Relaxed structures: Sn3PtSe8

In Sn3PtSe8, every Se atom was replaced by S or Te. Each began in the structure of Sn3PtSe8, and the atoms and the lattice relaxed within its symmetry.

Sn3PtSe8 (P-3m1), relaxed in rVV10 (our DFT code):
{"group": "P-3m1", "cell": {"a": 3.909, "c": 23.158}, "sites": [["Pt", "1b", 0, 0, 0.5], ["Se", "2d", "1/3", "2/3", 0.193], ["Se", "2d", "1/3", "2/3", 0.4451], ["Se", "2d", "1/3", "2/3", 0.6668], ["Se", "2d", "1/3", "2/3", 0.9299], ["Sn", "1a", 0, 0, 0], ["Sn", "2c", 0, 0, 0.2628]]}

Sn3PtSe8 (P-3m1), relaxed in LDA (SIESTA):
{"group": "P-3m1", "cell": {"a": 3.829, "c": 22.161}, "sites": [["Pt", "1b", 0, 0, 0.5], ["Se", "2d", "1/3", "2/3", 0.1917], ["Se", "2d", "1/3", "2/3", 0.4435], ["Se", "2d", "1/3", "2/3", 0.6637], ["Se", "2d", "1/3", "2/3", 0.9276], ["Sn", "1a", 0, 0, 0], ["Sn", "2c", 0, 0, 0.2636]]}

Sn3PtS8 (P-3m1), relaxed in LDA (SIESTA):
{"group": "P-3m1", "cell": {"a": 3.64, "c": 21.166}, "sites": [["Pt", "1b", 0, 0, 0.5], ["S", "2d", "1/3", "2/3", 0.1948], ["S", "2d", "1/3", "2/3", 0.445], ["S", "2d", "1/3", "2/3", 0.6642], ["S", "2d", "1/3", "2/3", 0.9295], ["Sn", "1a", 0, 0, 0], ["Sn", "2c", 0, 0, 0.2652]]}

Sn3PtTe8 (P-3m1), relaxed in LDA (SIESTA):
{"group": "P-3m1", "cell": {"a": 4.173, "c": 22.623}, "sites": [["Pt", "1b", 0, 0, 0.5], ["Sn", "1a", 0, 0, 0], ["Sn", "2c", 0, 0, 0.2606], ["Te", "2d", "1/3", "2/3", 0.1822], ["Te", "2d", "1/3", "2/3", 0.4429], ["Te", "2d", "1/3", "2/3", 0.66], ["Te", "2d", "1/3", "2/3", 0.9207]]}

Sn3PtS8 (P-3m1), held on the lattice of Sn3PtSe8, relaxed in rVV10 (our DFT code):
{"group": "P-3m1", "cell": {"a": 3.909, "c": 23.172}, "sites": [["Pt", "1b", 0, 0, 0.5], ["S", "2d", "1/3", "2/3", 0.2076], ["S", "2d", "1/3", "2/3", 0.452], ["S", "2d", "1/3", "2/3", 0.6675], ["S", "2d", "1/3", "2/3", 0.9376], ["Sn", "1a", 0, 0, 0], ["Sn", "2c", 0, 0, 0.27]]}

Sn3PtS8 (P-3m1), held on the lattice of Sn3PtSe8, relaxed in LDA (SIESTA):
{"group": "P-3m1", "cell": {"a": 3.829, "c": 22.162}, "sites": [["Pt", "1b", 0, 0, 0.5], ["S", "2d", "1/3", "2/3", 0.2272], ["S", "2d", "1/3", "2/3", 0.4516], ["S", "2d", "1/3", "2/3", 0.6436], ["S", "2d", "1/3", "2/3", 0.9355], ["Sn", "1a", 0, 0, 0], ["Sn", "2c", 0, 0, 0.2914]]}
